Computed properties of CsRb5O2Br2 (I4/mmm)

This crystal was built from Rb3OBr (Pm-3m) by replacing 16.7% of the Rb by Cs in an ordered pattern.

VASP relaxed the cell in PBE, with PBE PAW potentials (O, Br, Rb_sv, Cs_sv), a 520 eV cutoff, Gaussian smearing of 0.02 eV. A copy was also relaxed with the machine-learned potential MACE-MPA-0.

Computing times, on virtual CPUs of a shared server
Method | k-points | One run
PBE (VASP) | 4×4×4 | 4 min on 1 CPU
MACE-MPA-0 | n/a | under 1 s on 1 CPU
One run is the wall time to compute the 10-atom cell from scratch, at fixed geometry with those k-points, plus any analysis of its bands, orbitals and charges, which differs between methods.

A machine-learned potential finds that this structure, once disturbed, distorts and gains at least 8 meV per atom. The formation energy's elemental references include the Br2 molecule.

Band gap (eV): PBE gives 0.32
Formation energy (eV/atom): PBE gives −1.296, MACE-MPA-0 gives −1.368
Volume per atom (Å³): PBE gives 35.73, MACE-MPA-0 gives 35.23
Bulk modulus (GPa): MACE-MPA-0 gives 19
Harmonic-mean electron mass (m_e): PBE gives 0.306
Harmonic-mean hole mass (m_e): PBE gives 0.87

In PBE the gap is direct in this ordered cell; the valence edge is mainly O p; the conduction edge is mainly Rb s and Br s.

At 0 K, MACE-MPA-0 finds a vibration that is very soft or unstable.

data_CsRb5O2Br2
_symmetry_space_group_name_H-M 'I4/mmm'
_symmetry_Int_Tables_number 139
_cell_length_a 7.898
_cell_length_b 7.898
_cell_length_c 11.456
_cell_angle_alpha 90
_cell_angle_beta 90
_cell_angle_gamma 90
loop_
_atom_site_label
_atom_site_fract_x
_atom_site_fract_y
_atom_site_fract_z
O1 0 0 0.2449
Br1 0 0.5 0
Cs1 0 0 0.5
Rb1 0 0 0
Rb2 0.25 0.25 0.25

Cs has 4 Br at 3.95 and 2 O at 2.92 Å; Rb has 4 Br at 3.95 to 4.00 and 2 O at 2.79 to 2.81 Å.